Computed properties of Cs2PbGeCl6 (P4/mmm)

Cs2PbGeCl6 was built from Cs2PbGeI6 (P4/mmm; itself made from CsPbI3 by substitution) by replacing I by Cl.

We optimised the atoms and lattice with plane-wave PBE in GPAW, keeping the symmetry. We then ran the hybrid HSE03 (VASP) on the result. For comparison we relaxed it with the machine-learned potential PET-OMat-S.

Computing times, on virtual CPUs of a shared server
Method | k-points | One run
PBE (GPAW) | 4×4×2 | 2.4 min on 2 CPUs
HSE03 (VASP) | 3×3×1 | not given
PET-OMat-S | n/a | under 1 s on 1 CPU
One run is the wall time to compute the 10-atom cell from scratch, at fixed geometry with those k-points, plus any analysis of its bands, orbitals and charges, which differs between methods.

A machine-learned potential finds that this structure, once disturbed, distorts and gains at least 30 meV per atom. Spin-orbit coupling is left out of the properties listed below, though the crystal holds Pb.

Tetragonal, P4/mmm (No. 123), with a = 5.570 Å, c = 11.032 Å
Ge 1b (0, 0, 1/2)
Cl 2f (0, 1/2, 0), 2g (0, 0, 0.2636), 2e (0, 1/2, 1/2)
Cs 2h (1/2, 1/2, 0.2641)
Pb 1a (0, 0, 0)

Ge has 6 Cl at 2.61 to 2.78 Å; Pb has 6 Cl at 2.78 to 2.91 Å.

Property | Method and value
Band gap (eV) | PBE gives 1.36, HSE03 gives 1.89
Formation energy (eV/atom) | PBE gives −1.459, PET-OMat-S gives −1.587
Volume per atom (Å³) | PBE gives 34.22, PET-OMat-S gives 34.33
Bulk modulus (GPa) | PET-OMat-S gives 23
Harmonic-mean electron mass (m_e) | PBE gives 0.287
Harmonic-mean hole mass (m_e) | PBE gives 0.17

In PBE the gap is direct; the valence edge is mainly Cl p and Pb s; the conduction edge is mainly Ge p.

At 0 K, PET-OMat-S finds it unstable, with imaginary vibration at the zone centre (down to 163i cm⁻¹).